Cd2PbS3 (P63mc)

This crystal was derived from Cd2ZnS3 (P63mc; itself made from CdS by substitution) by replacing Zn by Pb.

Our DFT code relaxed the cell in HSE06, with our DFT code's soft PAW datasets, plane waves to 420 eV, Gaussian smearing of 0.02 eV, and energies, forces and stresses corrected to twice the k-points along each axis by r2SCAN's change. A copy was also relaxed with r2SCAN (our DFT code) and the machine-learned potential PET-OMat-S.

Computing times, on virtual CPUs of a shared AMD EPYC server
Method | k-points | One run
HSE06 (our DFT code) | 4×4×1 | 32 s on 2 CPUs
r2SCAN (our DFT code) | 8×8×1 | 61 s on 1 CPU
r2SCAN+rVV10 (our DFT code) | 8×8×1 | 40 s on 1 CPU
SCAN+rVV10 (VASP) | 8×8×1 | not given
r2SCANh (VASP) | 4×4×1 | not given
PET-OMat-S | n/a | under 1 s on 1 CPU
One run is the wall time to compute the 12-atom cell from scratch, at fixed geometry with those k-points, plus any analysis of its bands, orbitals and charges, which differs between methods. Semilocal runs correct the energies, forces and stresses of HSE06 (our DFT code) for a coarse k-mesh, and a single run's time leaves them out.

A machine-learned potential finds that this structure, once disturbed, distorts and gains at least 33 meV per atom. Spin-orbit coupling is left out of the properties listed below, though the crystal holds Pb. The formation energy's elemental references include the S8 molecule. The HSE06 k-mesh is coarse, which can put its gap about 0.05 eV off.

The crystal is hexagonal (P63mc). Its primitive cell in POSCAR format:
Cd2PbS3
1.0
4.2141 0 0
-2.1071 3.6496 0
0 0 22.2412
S Pb Cd
6 2 4
Direct
0.6667 0.3333 0.3072
0.3333 0.6667 0.1088
0.6667 0.3333 0.6088
0.3333 0.6667 0.4591
0.6667 0.3333 0.9591
0.3333 0.6667 0.8072
0.6667 0.3333 0.1684
0.3333 0.6667 0.6684
0.3333 0.6667 0.9913
0.6667 0.3333 0.4913
0.3333 0.6667 0.3423
0.6667 0.3333 0.8423

Property | Method and value
Band gap (eV) | HSE06 gives 2.27, r2SCAN gives 1.79
Formation energy (eV/atom) | HSE06 gives −0.626, r2SCAN gives −0.684, PET-OMat-S gives −0.538
Volume per atom (Å³) | HSE06 gives 28.51, r2SCAN gives 28.36, PET-OMat-S gives 29.19
Harmonic-mean electron mass (m_e) | r2SCAN gives 0.613

In HSE06 the gap is indirect. Local-orbital vdW-DF-cx in the program SIESTA disagrees on the harmonic-mean electron mass, giving 0.326 m_e.

At 0 K, HSE06 finds a vibration that is very soft or unstable.